Tetragonal InB3Sb4 from first principles

This crystal was derived from AlB3N4 (P-4m2; itself made from BN by substitution) by replacing Al by In, then replacing N by Sb.

Our DFT code relaxed the cell in r2SCAN, with our DFT code's soft PAW datasets, plane waves to 500 eV, Gaussian smearing of 0.1 eV. A copy was also relaxed with PBEsol (our DFT code) and the machine-learned potential MACE-MPA-0.

Computing times, on virtual CPUs of a shared Intel Xeon server
Method | k-points | One run
r2SCAN (our DFT code) | 10×10×4 | 2.1 min on 1 CPU
r2SCAN (VASP) | 10×10×4 | not given
PBEsol (our DFT code) | 10×10×4 | 75 s on 1 CPU
TASK (VASP) | 10×10×4 | not given
SCAN (VASP) | 10×10×4 | not given
HSE06 (VASP) | 10×10×4 | not given
MACE-MPA-0 | n/a | under 1 s on 1 CPU
One run is the wall time to compute the 8-atom cell from scratch, at fixed geometry with those k-points, plus any analysis of its bands, orbitals and charges, which differs between methods. HSE06 (VASP) takes its exact exchange from every second k-point along each axis.

The density of states is a broadened average over interpolated bands, and can be 20% or more from the value at the Fermi level itself.

{"space_group": "P-4m2 (No. 115)", "abc_angstrom": [3.885, 3.885, 11.491], "angles": [90, 90, 90], "sites": [["B", "2e", 0, 0, 0.2219], ["B", "1b", 0.5, 0.5, 0], ["Sb", "2g", 0.5, 0, 0.111], ["Sb", "2g", 0, 0.5, 0.332], ["In", "1c", 0.5, 0.5, 0.5]]}

Property | r2SCAN | PBEsol | MACE-MPA-0
Formation energy (eV/atom) | 0.360 | 0.423 | 0.311
Volume per atom (Å³) | 21.68 | 21.25 | 21.89
Density of states at E_F (states/eV per atom) | 0.08 | 0.29 | n/a
Highest phonon at Γ (cm⁻¹) | n/a | 572 | 470

It has no band gap in r2SCAN. It has none in HSE06 either.

At 0 K, PBEsol finds it unstable against strain. In r2SCAN it is unstable against its elements.